Relaxed structures: Ta2C

In Ta2C, every Ta atom was replaced by Ti, Zr or Hf. Each began in the structure of Ta2C, and the atoms and the lattice relaxed within its symmetry.

Ta2C (P-3m1), relaxed in r2SCAN-L (VASP):
{"group": "P-3m1", "cell": {"a": 3.117, "c": 4.951}, "sites": [["C", "1a", 0, 0, 0], ["Ta", "2d", "1/3", "2/3", 0.2546]]}

Ta2C (P-3m1), relaxed in optB88-vdW (CP2K):
{"group": "P-3m1", "cell": {"a": 3.115, "c": 4.958}, "sites": [["C", "1a", 0, 0, 0], ["Ta", "2d", "1/3", "2/3", 0.2524]]}

Ti2C (P-3m1), relaxed in r2SCAN-L (VASP):
{"group": "P-3m1", "cell": {"a": 3.058, "c": 4.904}, "sites": [["C", "1a", 0, 0, 0], ["Ti", "2d", "1/3", "2/3", 0.2381]]}

Ti2C (P-3m1), relaxed in r2SCAN+SOC (our DFT code):
{"group": "P-3m1", "cell": {"a": 3.059, "c": 4.916}, "sites": [["C", "1a", 0, 0, 0], ["Ti", "2d", "1/3", "2/3", 0.2358]]}

Ti2C (P-3m1), relaxed in optB88-vdW (CP2K):
{"group": "P-3m1", "cell": {"a": 3.058, "c": 4.898}, "sites": [["C", "1a", 0, 0, 0], ["Ti", "2d", "1/3", "2/3", 0.2384]]}

Zr2C (P-3m1), relaxed in AM05 (Quantum ESPRESSO):
{"group": "P-3m1", "cell": {"a": 3.294, "c": 5.402}, "sites": [["C", "1a", 0, 0, 0], ["Zr", "2d", "1/3", "2/3", 0.2334]]}

Zr2C (P-3m1), relaxed in r2SCAN-L (VASP):
{"group": "P-3m1", "cell": {"a": 3.328, "c": 5.432}, "sites": [["C", "1a", 0, 0, 0], ["Zr", "2d", "1/3", "2/3", 0.2345]]}

Zr2C (P-3m1), relaxed in optB88-vdW (CP2K):
{"group": "P-3m1", "cell": {"a": 3.32, "c": 5.419}, "sites": [["C", "1a", 0, 0, 0], ["Zr", "2d", "1/3", "2/3", 0.2351]]}

Hf2C (P-3m1), relaxed in r2SCAN-L (VASP):
{"group": "P-3m1", "cell": {"a": 3.276, "c": 5.289}, "sites": [["C", "1a", 0, 0, 0], ["Hf", "2d", "1/3", "2/3", 0.2392]]}

Hf2C (P-3m1), relaxed in r2SCAN+SOC (our DFT code):
{"group": "P-3m1", "cell": {"a": 3.277, "c": 5.296}, "sites": [["C", "1a", 0, 0, 0], ["Hf", "2d", "1/3", "2/3", 0.2376]]}

Hf2C (P-3m1), relaxed in optB88-vdW (CP2K):
{"group": "P-3m1", "cell": {"a": 3.268, "c": 5.31}, "sites": [["C", "1a", 0, 0, 0], ["Hf", "2d", "1/3", "2/3", 0.2367]]}

Zr2C (P-3m1), held on the lattice of Ta2C, relaxed in r2SCAN (our DFT code):
{"group": "P-3m1", "cell": {"a": 3.111, "c": 4.942}, "sites": [["C", "1a", 0, 0, 0], ["Zr", "2d", "1/3", "2/3", 0.257]]}

Zr2C (P-3m1), held on the lattice of Ta2C, relaxed in PBEsol (our DFT code):
{"group": "P-3m1", "cell": {"a": 3.095, "c": 4.921}, "sites": [["C", "1a", 0, 0, 0], ["Zr", "2d", "1/3", "2/3", 0.2573]]}

Zr2C (P-3m1), held on the lattice of Ta2C, relaxed in AM05 (Quantum ESPRESSO):
{"group": "P-3m1", "cell": {"a": 3.093, "c": 4.922}, "sites": [["C", "1a", 0, 0, 0], ["Zr", "2d", "1/3", "2/3", 0.2573]]}

Zr2C (P-3m1), held on the lattice of Ta2C, relaxed in r2SCAN-L (VASP):
{"group": "P-3m1", "cell": {"a": 3.117, "c": 4.951}, "sites": [["C", "1a", 0, 0, 0], ["Zr", "2d", "1/3", "2/3", 0.257]]}

Zr2C (P-3m1), held on the lattice of Ta2C, relaxed in r2SCAN+SOC (our DFT code):
{"group": "P-3m1", "cell": {"a": 3.109, "c": 4.942}, "sites": [["C", "1a", 0, 0, 0], ["Zr", "2d", "1/3", "2/3", 0.2571]]}

Zr2C (P-3m1), held on the lattice of Ta2C, relaxed in HSE06 (our DFT code):
{"group": "P-3m1", "cell": {"a": 3.104, "c": 4.938}, "sites": [["C", "1a", 0, 0, 0], ["Zr", "2d", "1/3", "2/3", 0.2545]]}

Zr2C (P-3m1), held on the lattice of Ta2C, relaxed in HSEsol (our DFT code):
{"group": "P-3m1", "cell": {"a": 3.088, "c": 4.912}, "sites": [["C", "1a", 0, 0, 0], ["Zr", "2d", "1/3", "2/3", 0.2555]]}

Zr2C (P-3m1), held on the lattice of Ta2C, relaxed in optB88-vdW (CP2K):
{"group": "P-3m1", "cell": {"a": 3.116, "c": 4.958}, "sites": [["C", "1a", 0, 0, 0], ["Zr", "2d", "1/3", "2/3", 0.2578]]}
